Relaxed structures: CdFeO2

Hydrostatic pressure was applied to CdFeO2. The atoms and the lattice relaxed at each pressure.

CdFeO2 (P4/mmm), spin-polarized, unstable to distortion according to a learned potential, relaxed in PBEsol (GPAW) (doubtful):
{"group": "P4/mmm", "cell": {"a": 3.845, "c": 3.096}, "sites": [["Cd", "1a", 0, 0, 0], ["Fe", "1d", 0.5, 0.5, 0.5], ["O", "2e", 0, 0.5, 0.5]]}

CdFeO2 (P4/mmm), at 1.5 GPa, spin-polarized, relaxed in PBEsol (GPAW) (doubtful):
{"group": "P4/mmm", "cell": {"a": 3.838, "c": 3.074}, "sites": [["Cd", "1a", 0, 0, 0], ["Fe", "1d", 0.5, 0.5, 0.5], ["O", "2e", 0, 0.5, 0.5]]}

CdFeO2 (P4/mmm), at 3 GPa, spin-polarized, relaxed in PBEsol (GPAW) (doubtful):
{"group": "P4/mmm", "cell": {"a": 3.83, "c": 3.054}, "sites": [["Cd", "1a", 0, 0, 0], ["Fe", "1d", 0.5, 0.5, 0.5], ["O", "2e", 0, 0.5, 0.5]]}

CdFeO2 (P4/mmm), at 4.5 GPa, spin-polarized, relaxed in PBEsol (GPAW) (doubtful):
{"group": "P4/mmm", "cell": {"a": 3.821, "c": 3.035}, "sites": [["Cd", "1a", 0, 0, 0], ["Fe", "1d", 0.5, 0.5, 0.5], ["O", "2e", 0, 0.5, 0.5]]}
